Monoclinic W2GePt3 from first principles

W2GePt3 was derived from W2GeSi3 (Cm; itself made from WSi2 by substitution) by replacing Si by Pt.

r2SCAN: meta-GGA DFT (VASP), gave the structure
PBEsol: plane-wave DFT (VASP), relaxed for itself
PET-OMAD-S: machine-learned potential, relaxed for itself

Computing times, on virtual CPUs of a shared Intel Xeon server
Method | k-points | One run
r2SCAN (VASP) | 12×12×6 | not given
r2SCAN (GPAW) | 12×12×6 | 7.7 min on 8 CPUs
PBEsol (VASP) | 12×12×6 | not given
TPSS (VASP) | 12×12×6 | not given
PET-OMAD-S | n/a | under 1 s on 1 CPU
One run is the wall time to compute the 6-atom cell from scratch, at fixed geometry with those k-points, plus any analysis of its bands, orbitals and charges, which differs between methods.

The cell's proportions changed by 36% as it relaxed. The density of states is a broadened average over interpolated bands, and can be 20% or more from the value at the Fermi level itself.

Formation energy (eV/atom): r2SCAN gives −0.061, PBEsol gives −0.128, PET-OMAD-S gives −0.135
Volume per atom (Å³): r2SCAN gives 15.22, PBEsol gives 15.02, PET-OMAD-S gives 14.97
Bulk modulus (GPa): PET-OMAD-S gives 270
Density of states at E_F (states/eV per atom): r2SCAN gives 0.54, PBEsol gives 0.57

It has no band gap in r2SCAN, and the states at the Fermi level are mainly W d and Pt d.

At 0 K, PET-OMAD-S finds no imaginary vibration in a supercell of 48 atoms.

The crystal is monoclinic (Cm). Its primitive cell in JSON:
{"lattice_angstrom": [[4.7284, -1.3974, -0.0551], [4.7284, 1.3974, -0.0551], [-2.8236, 0.0, 6.9442]], "species": ["Pt", "Pt", "Pt", "Ge", "W", "W"], "fractional": [[0.6857, 0.6857, 0.3407], [0.3443, 0.3443, 0.677], [0.653, 0.653, 0.827], [0.3191, 0.3191, 0.1549], [0.9914, 0.9914, 0.0165], [0.0066, 0.0066, 0.4838]]}